Relaxed structures: LuIr3B2

One point defect at a time was put into LuIr3B2: B vacancy; Lu vacancy. The perfect cell has 36 atoms. Its lattice was held, and the atoms relaxed.

A neutral B vacancy in LuIr3B2 (P6/mmm), 36-atom cell, relaxed in r2SCAN:
{"group": "R32", "cell": {"a": 9.407, "c": 18.547}, "sites": [["B", "3a", 0, 0, 0], ["B", "6c", 0, 0, 0.1643], ["B", "6c", 0, 0, 0.3293], ["B", "9d", 0, 0.3408, 0], ["B", "9e", 0, 0.3125, 0.5], ["Ir", "18f", 0.0003, 0.1681, 0.0831], ["Ir", "18f", 0.0006, 0.1671, 0.7548], ["Ir", "18f", 0.0015, 0.1671, 0.4113], ["Lu", "9d", 0, 0.6719, 0], ["Lu", "9e", 0, 0.6797, 0.5]]}

A neutral B vacancy in LuIr3B2 (P6/mmm), 36-atom cell, relaxed in PBEsol:
{"group": "R32", "cell": {"a": 9.345, "c": 18.579}, "sites": [["B", "3a", 0, 0, 0], ["B", "6c", 0, 0, 0.1643], ["B", "6c", 0, 0, 0.3297], ["B", "9d", 0, 0.3414, 0], ["B", "9e", 0, 0.3146, 0.5], ["Ir", "18f", 0, 0.1679, 0.0832], ["Ir", "18f", 0.0008, 0.1672, 0.7543], ["Ir", "18f", 0.0015, 0.1668, 0.4124], ["Lu", "9d", 0, 0.6709, 0], ["Lu", "9e", 0, 0.6775, 0.5]]}

A neutral Lu vacancy in LuIr3B2 (P6/mmm), 36-atom cell, relaxed in r2SCAN:
{"group": "R-3m", "cell": {"a": 9.407, "c": 18.547}, "sites": [["B", "18f", 0, 0.333, 0], ["B", "18g", 0, 0.3332, 0.5], ["Ir", "18h", 0.0012, 0.5006, 0.0852], ["Ir", "18h", 0.0056, 0.5028, 0.2542], ["Ir", "18h", 0.0059, 0.5029, 0.4175], ["Lu", "3b", 0, 0, 0.5], ["Lu", "6c", 0, 0, 0.1487], ["Lu", "6c", 0, 0, 0.3277]]}

A neutral Lu vacancy in LuIr3B2 (P6/mmm), 36-atom cell, relaxed in PBEsol:
{"group": "R-3m", "cell": {"a": 9.345, "c": 18.579}, "sites": [["B", "18f", 0, 0.3331, 0], ["B", "18g", 0, 0.3333, 0.5], ["Ir", "18h", 0.0011, 0.5006, 0.0851], ["Ir", "18h", 0.0054, 0.5027, 0.2535], ["Ir", "18h", 0.0058, 0.5029, 0.4171], ["Lu", "3b", 0, 0, 0.5], ["Lu", "6c", 0, 0, 0.1503], ["Lu", "6c", 0, 0, 0.3283]]}
